Relaxed structures: RhAl

Biaxial strain was applied to RhAl in the (001) plane. Positive strain is tensile. The atoms and the rest of the lattice relaxed, so that the only stress is the imposed one.

RhAl (Pm-3m), relaxed in AM05 (VASP):
{"group": "Pm-3m", "cell": {"a": 2.97}, "sites": [["Al", "1b", 0.5, 0.5, 0.5], ["Rh", "1a", 0, 0, 0]]}

RhAl (Pm-3m), relaxed in mBEEF (VASP):
{"group": "Pm-3m", "cell": {"a": 2.963}, "sites": [["Al", "1b", 0.5, 0.5, 0.5], ["Rh", "1a", 0, 0, 0]]}

RhAl (Pm-3m), relaxed in LAK (VASP):
{"group": "Pm-3m", "cell": {"a": 3.007}, "sites": [["Al", "1b", 0.5, 0.5, 0.5], ["Rh", "1a", 0, 0, 0]]}

RhAl (Pm-3m), -1.5% biaxial strain in the (001) plane, relaxed in r2SCAN (VASP):
{"group": "P4/mmm", "cell": {"a": 2.933, "c": 3.025}, "sites": [["Al", "1d", 0.5, 0.5, 0.5], ["Rh", "1a", 0, 0, 0]]}

RhAl (Pm-3m), -1.5% biaxial strain in the (001) plane, relaxed in PBEsol (GPAW):
{"group": "P4/mmm", "cell": {"a": 2.937, "c": 3.037}, "sites": [["Al", "1d", 0.5, 0.5, 0.5], ["Rh", "1a", 0, 0, 0]]}

RhAl (Pm-3m), -1.5% biaxial strain in the (001) plane, relaxed in AM05 (VASP):
{"group": "P4/mmm", "cell": {"a": 2.926, "c": 3.022}, "sites": [["Al", "1d", 0.5, 0.5, 0.5], ["Rh", "1a", 0, 0, 0]]}

RhAl (Pm-3m), -1.5% biaxial strain in the (001) plane, relaxed in mBEEF (VASP):
{"group": "P4/mmm", "cell": {"a": 2.919, "c": 3.007}, "sites": [["Al", "1d", 0.5, 0.5, 0.5], ["Rh", "1a", 0, 0, 0]]}

RhAl (Pm-3m), -1.5% biaxial strain in the (001) plane, relaxed in LAK (VASP):
{"group": "P4/mmm", "cell": {"a": 2.962, "c": 3.049}, "sites": [["Al", "1d", 0.5, 0.5, 0.5], ["Rh", "1a", 0, 0, 0]]}

RhAl (Pm-3m), -0.75% biaxial strain in the (001) plane, relaxed in r2SCAN (VASP):
{"group": "P4/mmm", "cell": {"a": 2.955, "c": 2.998}, "sites": [["Al", "1d", 0.5, 0.5, 0.5], ["Rh", "1a", 0, 0, 0]]}

RhAl (Pm-3m), -0.75% biaxial strain in the (001) plane, relaxed in PBEsol (GPAW):
{"group": "P4/mmm", "cell": {"a": 2.959, "c": 3.004}, "sites": [["Al", "1d", 0.5, 0.5, 0.5], ["Rh", "1a", 0, 0, 0]]}

RhAl (Pm-3m), -0.75% biaxial strain in the (001) plane, relaxed in AM05 (VASP):
{"group": "P4/mmm", "cell": {"a": 2.948, "c": 2.991}, "sites": [["Al", "1d", 0.5, 0.5, 0.5], ["Rh", "1a", 0, 0, 0]]}

RhAl (Pm-3m), -0.75% biaxial strain in the (001) plane, relaxed in mBEEF (VASP):
{"group": "P4/mmm", "cell": {"a": 2.941, "c": 2.983}, "sites": [["Al", "1d", 0.5, 0.5, 0.5], ["Rh", "1a", 0, 0, 0]]}

RhAl (Pm-3m), -0.75% biaxial strain in the (001) plane, relaxed in LAK (VASP):
{"group": "P4/mmm", "cell": {"a": 2.984, "c": 3.025}, "sites": [["Al", "1d", 0.5, 0.5, 0.5], ["Rh", "1a", 0, 0, 0]]}

RhAl (Pm-3m), +0.75% biaxial strain in the (001) plane, relaxed in r2SCAN (VASP):
{"group": "P4/mmm", "cell": {"a": 3.0, "c": 2.96}, "sites": [["Al", "1d", 0.5, 0.5, 0.5], ["Rh", "1a", 0, 0, 0]]}

RhAl (Pm-3m), +0.75% biaxial strain in the (001) plane, relaxed in PBEsol (GPAW):
{"group": "P4/mmm", "cell": {"a": 3.004, "c": 2.963}, "sites": [["Al", "1d", 0.5, 0.5, 0.5], ["Rh", "1a", 0, 0, 0]]}

RhAl (Pm-3m), +0.75% biaxial strain in the (001) plane, relaxed in AM05 (VASP):
{"group": "P4/mmm", "cell": {"a": 2.993, "c": 2.953}, "sites": [["Al", "1d", 0.5, 0.5, 0.5], ["Rh", "1a", 0, 0, 0]]}

RhAl (Pm-3m), +0.75% biaxial strain in the (001) plane, relaxed in mBEEF (VASP):
{"group": "P4/mmm", "cell": {"a": 2.985, "c": 2.946}, "sites": [["Al", "1d", 0.5, 0.5, 0.5], ["Rh", "1a", 0, 0, 0]]}

RhAl (Pm-3m), +0.75% biaxial strain in the (001) plane, relaxed in LAK (VASP):
{"group": "P4/mmm", "cell": {"a": 3.029, "c": 2.991}, "sites": [["Al", "1d", 0.5, 0.5, 0.5], ["Rh", "1a", 0, 0, 0]]}

RhAl (Pm-3m), +1.5% biaxial strain in the (001) plane, relaxed in r2SCAN (VASP):
{"group": "P4/mmm", "cell": {"a": 3.022, "c": 2.945}, "sites": [["Al", "1d", 0.5, 0.5, 0.5], ["Rh", "1a", 0, 0, 0]]}

RhAl (Pm-3m), +1.5% biaxial strain in the (001) plane, relaxed in PBEsol (GPAW):
{"group": "P4/mmm", "cell": {"a": 3.026, "c": 2.946}, "sites": [["Al", "1d", 0.5, 0.5, 0.5], ["Rh", "1a", 0, 0, 0]]}

RhAl (Pm-3m), +1.5% biaxial strain in the (001) plane, relaxed in AM05 (VASP):
{"group": "P4/mmm", "cell": {"a": 3.015, "c": 2.937}, "sites": [["Al", "1d", 0.5, 0.5, 0.5], ["Rh", "1a", 0, 0, 0]]}

RhAl (Pm-3m), +1.5% biaxial strain in the (001) plane, relaxed in mBEEF (VASP):
{"group": "P4/mmm", "cell": {"a": 3.007, "c": 2.931}, "sites": [["Al", "1d", 0.5, 0.5, 0.5], ["Rh", "1a", 0, 0, 0]]}

RhAl (Pm-3m), +1.5% biaxial strain in the (001) plane, relaxed in LAK (VASP):
{"group": "P4/mmm", "cell": {"a": 3.052, "c": 2.977}, "sites": [["Al", "1d", 0.5, 0.5, 0.5], ["Rh", "1a", 0, 0, 0]]}

RhAl (Pm-3m), +1.5% biaxial strain in the (001) plane, other dimensions held, relaxed in r2SCAN (VASP):
{"group": "P4/mmm", "cell": {"a": 3.022, "c": 2.978}, "sites": [["Al", "1d", 0.5, 0.5, 0.5], ["Rh", "1a", 0, 0, 0]]}

RhAl (Pm-3m), +1.5% biaxial strain in the (001) plane, other dimensions held, relaxed in PBEsol (GPAW):
{"group": "P4/mmm", "cell": {"a": 3.026, "c": 2.981}, "sites": [["Al", "1d", 0.5, 0.5, 0.5], ["Rh", "1a", 0, 0, 0]]}

RhAl (Pm-3m), +1.5% biaxial strain in the (001) plane, other dimensions held, relaxed in AM05 (VASP):
{"group": "P4/mmm", "cell": {"a": 3.015, "c": 2.97}, "sites": [["Al", "1d", 0.5, 0.5, 0.5], ["Rh", "1a", 0, 0, 0]]}

RhAl (Pm-3m), +1.5% biaxial strain in the (001) plane, other dimensions held, relaxed in mBEEF (VASP):
{"group": "P4/mmm", "cell": {"a": 3.007, "c": 2.963}, "sites": [["Al", "1d", 0.5, 0.5, 0.5], ["Rh", "1a", 0, 0, 0]]}

RhAl (Pm-3m), +1.5% biaxial strain in the (001) plane, other dimensions held, relaxed in LAK (VASP):
{"group": "P4/mmm", "cell": {"a": 3.052, "c": 3.007}, "sites": [["Al", "1d", 0.5, 0.5, 0.5], ["Rh", "1a", 0, 0, 0]]}
